Relaxed structures: GaAlSb2

Biaxial strain was applied to GaAlSb2 in the (0001) plane. Positive strain is tensile. Indices refer to the conventional cell of the ordered crystal (R3m). On the cubic axes of the simpler crystal in which Al and Ga aren't told apart, (0001) is of the type {111}. The atoms and the rest of the lattice relaxed, so that the only stress is the imposed one.

GaAlSb2 (R3m), -2.4% biaxial strain in the (0001) plane, relaxed in PBEsol (VASP):
{"group": "R3m", "cell": {"a": 4.239, "c": 21.553}, "sites": [["Al", "3a", 0, 0, 0.4991], ["Ga", "3a", 0, 0, 0.9991], ["Sb", "3a", 0, 0, 0.3753], ["Sb", "3a", 0, 0, 0.8765]]}

GaAlSb2 (R3m), -1.2% biaxial strain in the (0001) plane, relaxed in PBEsol (VASP):
{"group": "R3m", "cell": {"a": 4.291, "c": 21.41}, "sites": [["Al", "3a", 0, 0, 0.4996], ["Ga", "3a", 0, 0, 0.9995], ["Sb", "3a", 0, 0, 0.3749], ["Sb", "3a", 0, 0, 0.876]]}

GaAlSb2 (R3m), +1.2% biaxial strain in the (0001) plane, relaxed in PBEsol (VASP):
{"group": "R3m", "cell": {"a": 4.396, "c": 21.138}, "sites": [["Al", "3a", 0, 0, 0.4994], ["Ga", "3a", 0, 0, 0.9996], ["Sb", "3a", 0, 0, 0.1252], ["Sb", "3a", 0, 0, 0.6258]]}

GaAlSb2 (R3m), +2.4% biaxial strain in the (0001) plane, relaxed in PBEsol (VASP):
{"group": "R3m", "cell": {"a": 4.448, "c": 21.005}, "sites": [["Al", "3a", 0, 0, 0.4989], ["Ga", "3a", 0, 0, 0.9991], ["Sb", "3a", 0, 0, 0.1257], ["Sb", "3a", 0, 0, 0.6262]]}

GaAlSb2 (R3m), +2.4% biaxial strain in the (0001) plane, other dimensions held, relaxed in PBEsol (VASP):
{"group": "R3m", "cell": {"a": 4.448, "c": 21.272}, "sites": [["Al", "3a", 0, 0, 0.4993], ["Ga", "3a", 0, 0, 0.9995], ["Sb", "3a", 0, 0, 0.1253], ["Sb", "3a", 0, 0, 0.6259]]}
